Crystal record: W4BO (I-4m2)

This crystal was built from W4CS (I-4m2; itself made from Mo2N by substitution) by replacing C by B, then replacing S by O.

We optimised the atoms and lattice with plane-wave PBE in GPAW, keeping the symmetry. For comparison we relaxed it with the machine-learned potential PET-MAD-S 1.6.

Computing times, on virtual CPUs of a shared server
Method | k-points | One run
PBE (GPAW) | 10×10×10 | 2.2 min on 6 CPUs
r2SCAN+rVV10 (VASP) | 10×10×10 | not given
PET-MAD-S 1.6 | n/a | under 1 s on 1 CPU
One run is the wall time to compute the 6-atom cell from scratch, at fixed geometry with those k-points, plus any analysis of its bands, orbitals and charges, which differs between methods.

The density of states is a broadened average over interpolated bands, and can be 20% or more from the value at the Fermi level itself.

The crystal is tetragonal (I-4m2). Its primitive cell in fractional coordinates:
a, b, c = 5.064, 5.064, 5.064 Å; α, β, γ = 129.07°, 129.07°, 74.89°
B 0.25 0.75 0.5
O 0.5 0.5 0
W 0.9811 0.4811 0.5
W 0.2285 0.2285 0
W 0.5189 0.0189 0.5
W 0.7715 0.7715 0

At 0 K, PET-MAD-S 1.6 finds no imaginary vibration in a supercell of 48 atoms.

Method | Formation energy (eV/atom) | Volume per atom (Å³) | Bulk modulus (GPa) | Density of states at E_F (states/eV per atom)
PBE | −0.108 | 12.70 | n/a | 0.43
PET-MAD-S 1.6 | n/a | 12.52 | 296 | n/a

It has no band gap in PBE, and the states at the Fermi level are mainly W d.